RhAl2Ni (P3m1)

This crystal was derived from RhCo2Ni (P3m1; itself made from Co by substitution) by replacing Co by Al.

Method
VASP relaxed the cell in PBE, with PBE PAW potentials (Al, Ni, Rh_pv), a 450 eV cutoff, Gaussian smearing of 0.1 eV. A copy was also relaxed with the machine-learned potential PET-OMat-S.

Computing times, on virtual CPUs of a shared server
Method | k-points | Work | Runs | Total CPU time
PBE (VASP) | 17×17×5 | 5 cells of 4 atoms, relaxed, with plasma energy | 32 | 18 h
r2SCAN (VASP) | 17×17×5 | 5 cells of 4 atoms, fixed geometry | 17 | 2.6 h
PET-OMat-S | n/a | 5 cells of 4 atoms, relaxed, some with phonons and elastic constants | 152 | 1.6 min
This crystal was computed as one of a series. A total includes any relaxation, mostly from another method's geometry, and further runs for band edges, spin states, other properties or references, whose cells and meshes can differ.

The properties listed below are for a state with no moment on Ni. The plasma energy is the unscreened one, from the bands' slopes on the Fermi surface, which was sampled on a fine grid of its own, and not on the k-mesh. It is not the plasmon's energy, which is shifted by transitions between bands. Among metals that have been measured, Drude fits to optical data mostly come within 10% of such values for simple and noble metals. They are up to about 40% lower for transition metals and their compounds, and lower still for strongly correlated ones. The mean over directions is a root mean square, and can be far from the value in any one direction: here the values in the basal plane and along c differ by a factor of up to 1.7. The product ρλ of resistivity and mean free path follows from the Fermi surface alone, which was sampled on a fine grid of its own, and not on the k-mesh. It assumes one mean free path λ for all electrons, and gives neither ρ nor λ by itself. The smaller it is, the less resistivity a thin film's or wire's surfaces add. As a guide to real films it is rough: among metals that have been measured, fits to resistivity against thickness match it for some, and are larger for most, at times tenfold. The mean over directions is a harmonic one, and can be far from the value in any one direction: here the values in the basal plane and along c differ by a factor of up to 2.4.

Structure
data_RhAl2Ni
_symmetry_space_group_name_H-M 'P3m1'
_symmetry_Int_Tables_number 156
_cell_length_a 2.814
_cell_length_b 2.814
_cell_length_c 8.129
_cell_angle_alpha 90
_cell_angle_beta 90
_cell_angle_gamma 120
loop_
_atom_site_label
_atom_site_fract_x
_atom_site_fract_y
_atom_site_fract_z
Al1 0.6667 0.3333 0.3544
Al2 0.3333 0.6667 0.6394
Ni1 0.3333 0.6667 0.133
Rh1 0.6667 0.3333 0.8732

Properties
Formation energy (eV/atom): PBE gives −0.274, PET-OMat-S gives −0.272
Volume per atom (Å³): PBE gives 13.94, PET-OMat-S gives 13.85
Drude plasma energy (mean over directions), in eV: PBE gives 4.89
Resistivity times mean free path, ρλ (mean over directions), in 10⁻¹⁶ Ω m²: PBE gives 9.70

It has no band gap in PBE, and the states at the Fermi level are mainly Rh d and Ni d.

Stability
At 0 K, PET-OMat-S finds no imaginary vibration in a supercell of 64 atoms.